Relaxed structures: TaRuCo

In TaRuCo, every Ta atom was replaced by Mo or W. Each began in the structure of TaRuCo, and the atoms and the lattice relaxed within its symmetry.

TaRuCo (P63/mmc), relaxed in LDA (VASP):
{"group": "P6_3/mmc", "cell": {"a": 4.183, "c": 5.222}, "sites": [["Co", "2d", "1/3", "2/3", 0.75], ["Ru", "2a", 0, 0, 0], ["Ta", "2c", "1/3", "2/3", 0.25]]}

TaRuCo (P63/mmc), relaxed in r2SCAN-L (VASP):
{"group": "P6_3/mmc", "cell": {"a": 4.247, "c": 5.306}, "sites": [["Co", "2d", "1/3", "2/3", 0.75], ["Ru", "2a", 0, 0, 0], ["Ta", "2c", "1/3", "2/3", 0.25]]}

MoRuCo (P63/mmc), relaxed in PBEsol (GPAW):
{"group": "P6_3/mmc", "cell": {"a": 4.135, "c": 5.204}, "sites": [["Co", "2d", "1/3", "2/3", 0.75], ["Mo", "2c", "1/3", "2/3", 0.25], ["Ru", "2a", 0, 0, 0]]}

MoRuCo (P63/mmc), relaxed in LDA (VASP):
{"group": "P6_3/mmc", "cell": {"a": 4.107, "c": 5.168}, "sites": [["Co", "2d", "1/3", "2/3", 0.75], ["Mo", "2c", "1/3", "2/3", 0.25], ["Ru", "2a", 0, 0, 0]]}

MoRuCo (P63/mmc), relaxed in r2SCAN-L (VASP):
{"group": "P6_3/mmc", "cell": {"a": 4.172, "c": 5.252}, "sites": [["Co", "2d", "1/3", "2/3", 0.75], ["Mo", "2c", "1/3", "2/3", 0.25], ["Ru", "2a", 0, 0, 0]]}

WRuCo (P63/mmc), relaxed in PBEsol (GPAW):
{"group": "P6_3/mmc", "cell": {"a": 4.156, "c": 5.201}, "sites": [["Co", "2d", "1/3", "2/3", 0.75], ["Ru", "2a", 0, 0, 0], ["W", "2c", "1/3", "2/3", 0.25]]}

WRuCo (P63/mmc), relaxed in LDA (VASP):
{"group": "P6_3/mmc", "cell": {"a": 4.121, "c": 5.166}, "sites": [["Co", "2d", "1/3", "2/3", 0.75], ["Ru", "2a", 0, 0, 0], ["W", "2c", "1/3", "2/3", 0.25]]}

WRuCo (P63/mmc), relaxed in r2SCAN-L (VASP):
{"group": "P6_3/mmc", "cell": {"a": 4.189, "c": 5.244}, "sites": [["Co", "2d", "1/3", "2/3", 0.75], ["Ru", "2a", 0, 0, 0], ["W", "2c", "1/3", "2/3", 0.25]]}

MoRuCo (P63/mmc), held on the lattice of TaRuCo, spin-polarized, relaxed in r2SCAN (VASP):
{"group": "P6_3/mmc", "cell": {"a": 4.228, "c": 5.289}, "sites": [["Co", "2d", "1/3", "2/3", 0.75], ["Mo", "2c", "1/3", "2/3", 0.25], ["Ru", "2a", 0, 0, 0]]}

MoRuCo (P63/mmc), held on the lattice of TaRuCo, spin-polarized, relaxed in PBEsol (GPAW):
{"group": "P6_3/mmc", "cell": {"a": 4.216, "c": 5.256}, "sites": [["Co", "2d", "1/3", "2/3", 0.75], ["Mo", "2c", "1/3", "2/3", 0.25], ["Ru", "2a", 0, 0, 0]]}

MoRuCo (P63/mmc), held on the lattice of TaRuCo, spin-polarized, relaxed in LDA (VASP):
{"group": "P6_3/mmc", "cell": {"a": 4.183, "c": 5.222}, "sites": [["Co", "2d", "1/3", "2/3", 0.75], ["Mo", "2c", "1/3", "2/3", 0.25], ["Ru", "2a", 0, 0, 0]]}

MoRuCo (P63/mmc), held on the lattice of TaRuCo, spin-polarized, relaxed in r2SCAN-L (VASP):
{"group": "P6_3/mmc", "cell": {"a": 4.247, "c": 5.307}, "sites": [["Co", "2d", "1/3", "2/3", 0.75], ["Mo", "2c", "1/3", "2/3", 0.25], ["Ru", "2a", 0, 0, 0]]}
